Relaxed structures: ScIn2AlO6

In ScIn2AlO6, every In atom was replaced by Ga, Lu or Bi. Each began in the structure of ScIn2AlO6, and the atoms and the lattice relaxed within its symmetry.

ScGa2AlO6 (R3), relaxed in PBE (VASP):
{"group": "R3", "cell": {"a": 5.076, "c": 13.772}, "sites": [["Al", "3a", 0, 0, 0.3482], ["Ga", "3a", 0, 0, 0.1389], ["Ga", "3a", 0, 0, 0.6466], ["O", "9b", 0.0124, 0.7143, 0.2546], ["O", "9b", 0.023, 0.3438, 0.4149], ["Sc", "3a", 0, 0, 0.8577]]}

ScLu2AlO6 (R3), relaxed in PBE (VASP):
{"group": "R3", "cell": {"a": 5.371, "c": 13.97}, "sites": [["Al", "3a", 0, 0, 0.6495], ["Lu", "3a", 0, 0, 0.3629], ["Lu", "3a", 0, 0, 0.866], ["O", "9b", 0.0022, 0.3882, 0.9158], ["O", "9b", 0.033, 0.6313, 0.4098], ["Sc", "3a", 0, 0, 0.1446]]}

ScGa2AlO6 (R3), held on the lattice of ScIn2AlO6, relaxed in PBE (VASP):
{"group": "R3", "cell": {"a": 5.328, "c": 14.171}, "sites": [["Al", "3a", 0, 0, 0.6549], ["Ga", "3a", 0, 0, 0.3562], ["Ga", "3a", 0, 0, 0.868], ["O", "9b", 0.0097, 0.3205, 0.2502], ["O", "9b", 0.0444, 0.6766, 0.4092], ["Sc", "3a", 0, 0, 0.1426]]}
